Relaxed structures: C12H36Cl12O6S6Tc3

Hydrostatic pressure was applied to C12H36Cl12O6S6Tc3. The atoms and the lattice relaxed at each pressure.

C12H36Cl12O6S6Tc3 (P-1), spin-polarized, relaxed in r2SCAN+rVV10:
{"group": "P-1", "cell": {"a": 8.567, "b": 8.805, "c": 13.691, "alpha": 103.6, "beta": 99.12, "gamma": 92.35}, "sites": [["C", "2i", 0.008, 0.3986, 0.6146], ["C", "2i", 0.0178, 0.6586, 0.7705], ["C", "2i", 0.3193, 0.016, 0.6039], ["C", "2i", 0.4259, 0.9884, 0.2508], ["C", "2i", 0.4285, 0.5443, 0.1546], ["C", "2i", 0.4553, 0.7323, 0.9203], ["Cl", "2i", 0.0238, 0.9434, 0.2736], ["Cl", "2i", 0.0687, 0.7034, 0.0523], ["Cl", "2i", 0.1912, 0.0183, 0.9502], ["Cl", "2i", 0.2794, 0.3125, 0.4407], ["Cl", "2i", 0.3803, 0.6675, 0.404], ["Cl", "2i", 0.382, 0.6254, 0.6398], ["H", "2i", 0.0158, 0.7281, 0.4117], ["H", "2i", 0.0247, 0.7048, 0.8523], ["H", "2i", 0.0783, 0.5432, 0.4283], ["H", "2i", 0.0827, 0.2986, 0.2719], ["H", "2i", 0.1276, 0.6869, 0.7454], ["H", "2i", 0.1296, 0.4362, 0.6117], ["H", "2i", 0.1913, 0.0183, 0.5853], ["H", "2i", 0.3249, 0.611, 0.1619], ["H", "2i", 0.3581, 0.9113, 0.5564], ["H", "2i", 0.3778, 0.6551, 0.9468], ["H", "2i", 0.3795, 0.9837, 0.1711], ["H", "2i", 0.3811, 0.123, 0.5973], ["H", "2i", 0.3839, 0.8837, 0.2716], ["H", "2i", 0.3931, 0.0939, 0.3006], ["H", "2i", 0.4039, 0.7433, 0.8444], ["H", "2i", 0.4799, 0.8474, 0.973], ["H", "2i", 0.4915, 0.5406, 0.2297], ["H", "2i", 0.4926, 0.4102, 0.8886], ["O", "2i", 0.136, 0.4033, 0.8023], ["O", "2i", 0.2993, 0.3696, 0.9792], ["O", "2i", 0.3354, 0.1672, 0.7966], ["S", "2i", 0.0192, 0.5485, 0.2556], ["S", "2i", 0.3585, 0.3493, 0.0889], ["S", "2i", 0.3628, 0.0015, 0.7331], ["Tc", "1h", 0.5, 0.5, 0.5], ["Tc", "2i", 0.1415, 0.2165, 0.8671]]}

C12H36Cl12O6S6Tc3 (P-1), spin-polarized, relaxed in rVV10:
{"group": "P-1", "cell": {"a": 8.586, "b": 8.823, "c": 13.699, "alpha": 103.45, "beta": 98.87, "gamma": 92.56}, "sites": [["C", "2i", 0.0064, 0.3983, 0.612], ["C", "2i", 0.017, 0.6609, 0.7701], ["C", "2i", 0.3178, 0.0148, 0.6014], ["C", "2i", 0.4223, 0.9902, 0.2537], ["C", "2i", 0.4297, 0.5464, 0.1563], ["C", "2i", 0.4514, 0.7316, 0.9202], ["Cl", "2i", 0.0252, 0.9482, 0.2748], ["Cl", "2i", 0.0731, 0.7038, 0.0524], ["Cl", "2i", 0.1897, 0.0167, 0.9535], ["Cl", "2i", 0.277, 0.3108, 0.4392], ["Cl", "2i", 0.38, 0.6239, 0.6415], ["Cl", "2i", 0.3812, 0.6721, 0.4046], ["H", "2i", 0.0177, 0.7288, 0.4137], ["H", "2i", 0.0242, 0.7058, 0.8524], ["H", "2i", 0.0797, 0.5434, 0.4312], ["H", "2i", 0.0832, 0.2952, 0.272], ["H", "2i", 0.1274, 0.6893, 0.7449], ["H", "2i", 0.1285, 0.4358, 0.6089], ["H", "2i", 0.1893, 0.0185, 0.5852], ["H", "2i", 0.3249, 0.6122, 0.1618], ["H", "2i", 0.3543, 0.91, 0.5524], ["H", "2i", 0.3749, 0.6536, 0.9475], ["H", "2i", 0.3754, 0.9865, 0.174], ["H", "2i", 0.38, 0.1221, 0.5945], ["H", "2i", 0.3811, 0.8843, 0.2742], ["H", "2i", 0.3893, 0.0952, 0.3044], ["H", "2i", 0.3992, 0.7419, 0.8439], ["H", "2i", 0.4761, 0.8473, 0.9727], ["H", "2i", 0.4899, 0.4078, 0.8865], ["H", "2i", 0.4907, 0.5434, 0.2322], ["O", "2i", 0.1362, 0.4029, 0.801], ["O", "2i", 0.2991, 0.3711, 0.9797], ["O", "2i", 0.3379, 0.1654, 0.797], ["S", "2i", 0.0214, 0.5483, 0.2568], ["S", "2i", 0.3603, 0.3492, 0.0906], ["S", "2i", 0.3645, 0.9979, 0.7315], ["Tc", "1h", 0.5, 0.5, 0.5], ["Tc", "2i", 0.1404, 0.2145, 0.8674]]}
